Magnetic moments of TmFe4P2 (P42/mnm)

The starting structure is that of DyNi4As2 (P42/mnm), with Dy replaced by Tm, Ni replaced by Fe, and As replaced by P.

VASP relaxed the atoms and the lattice in PBE, with PBE PAW potentials (P, Fe_pv, Tm_3), a 520 eV cutoff, Gaussian smearing of 0.1 eV and 4×4×7 k-points along the computed cell's own vectors. The spins are collinear and spin–orbit coupling is left out, so no moment has an orbital part. An atom's moment is the part within a sphere round it, so the atoms' moments needn't add up to the cell's. In a test, such moments on V to Ni lay typically 0.2 to 0.4 μB from measured ordered moments. In a test, a search of spin orders like the one below ended with antiparallel spins for three in four known antiferromagnets, and with parallel ones for seven in eight ferromagnets.

Computing times, on virtual CPUs of a shared server
Method | k-points | Work | Runs | Total CPU time
PBE (VASP) | 4×4×7 | 1 cell of 14 atoms, relaxed | 5 | 20 h
A total includes any relaxation, mostly from another method's geometry, and further runs for band edges, spin states, other properties or references, whose cells and meshes can differ.

The 4f electrons of Tm are frozen in the core, as in Tm³⁺, so no computed moment includes theirs. By Hund's rules the free ion has 7 μB, from spin and orbit together, and a crystal's field can lower that. The PBE formation energy is against the pure elements, each relaxed by the same method, and has no fitted corrections. In a test on known compounds, such values lay typically 0.05 eV per atom from measured enthalpies, and over 0.18 in one case of ten. It doesn't show whether the crystal is stable against other compounds.

Net spin moment of the 14-atom cell, without the 4f electrons of Tm: PBE gives 6.81 μB
Formation energy: PBE gives −0.714 eV/atom
Volume: PBE gives 12.51 Å³ per atom

In PBE the state given has parallel spins, and no gap or one of under 0.1 eV. Its spins started with sizes of 3 μB on Fe. The crystal was first relaxed from a start with parallel spins, and two other patterns of signs were then tried at that geometry. The first state is the one given. The nearest other had antiparallel spins that cancel, and lay 11 meV per atom of Fe above it. An order that wasn't tried may lie lower. The relaxation kept the symmetry of the atoms and their starting spins. Any distortions of under 0.02 Å were then averaged out.

The crystal is tetragonal, P42/mnm (No. 136), with a = 6.981 Å, c = 3.593 Å. These and the sites are of the conventional cell, and the computed one has 14 atoms.

Element | Site | Position | Spin moment in PBE, without the 4f electrons of Tm (μB)
P | 4g | 0.2202, 0.7798, 0 | −0.03
Fe | 8i | 0.0810, 0.3430, 0 | 0.92
Tm | 2b | 0, 0, 1/2 | −0.14